CaMgTe2 (Cmcm)

CaMgTe2 was modelled from CaMgS2 (Cmcm) by replacing S by Te.

Method
VASP relaxed the cell in HSE06, with PBE PAW potentials (Mg, Ca_sv, Te_GW), a 450 eV cutoff, Gaussian smearing of 0.02 eV, 25% exact exchange screened at 0.2 1/Å, and energies, forces and stresses corrected to twice the k-points along each axis by r2SCAN's change. A copy was also relaxed with r2SCAN (VASP) and the machine-learned potential PET-OMAD-S+D3(BJ).

Computing times, on virtual CPUs of a shared Intel Xeon server
Method | k-points | One run
HSE06 (VASP) | 4×3×4 | 5.6 min on 8 CPUs
r2SCAN (VASP) | 6×5×6 | 4.3 min on 1 CPU
LMBJ (VASP) | 6×5×6 | 4.7 min on 1 CPU
DD-RSH-CAM (VASP) | 3×3×3 | 4.8 min on 2 CPUs
PET-OMAD-S+D3(BJ) | n/a | under 1 s on 1 CPU
One run is the wall time to compute the 8-atom cell from scratch, at fixed geometry with those k-points, plus any analysis of its bands, orbitals and charges, which differs between methods. One run of DD-RSH-CAM (VASP) leaves out the run for its permittivity. Semilocal runs correct the energies, forces and stresses of HSE06 (VASP) for a coarse k-mesh, and a single run's time leaves them out.

Spin-orbit coupling is left out of the properties listed below, though the crystal holds Te. The HSE06 k-mesh is coarse, which can put its gap about 0.05 eV off.

Structure
The crystal is orthorhombic (Cmcm). Its primitive cell in fractional coordinates:
a, b, c = 4.598, 6.255, 9.213 Å; α, β, γ = 90°, 75.55°, 90°
Mg 0.4164 0.75 0.1671
Mg 0.5836 0.25 0.8329
Te 0.5707 0.75 0.8585
Te 0.4293 0.25 0.1415
Te 0.8169 0.75 0.3661
Te 0.1831 0.25 0.6339
Ca 0.1839 0.75 0.6323
Ca 0.8161 0.25 0.3677

Stability
At 0 K, PBEsol in the program VASP finds almost no stiffness against one strain.

Properties
Band gap (eV): HSE06 gives 2.42, r2SCAN gives 2.15
Formation energy (eV/atom): HSE06 gives −1.339, r2SCAN gives −1.390, PET-OMAD-S+D3(BJ) gives −1.169
Volume per atom (Å³): HSE06 gives 32.08, r2SCAN gives 32.17, PET-OMAD-S+D3(BJ) gives 29.54
Harmonic-mean electron mass (m_e): r2SCAN gives 0.567
Harmonic-mean hole mass (m_e): r2SCAN gives 0.36

In HSE06 the gap is direct; the valence edge is mainly Te p. LMBJ in the program VASP disagrees on the harmonic-mean electron mass, giving 0.745 m_e. GLLB-SC in the program GPAW has no result, as it didn't converge within the allowed steps.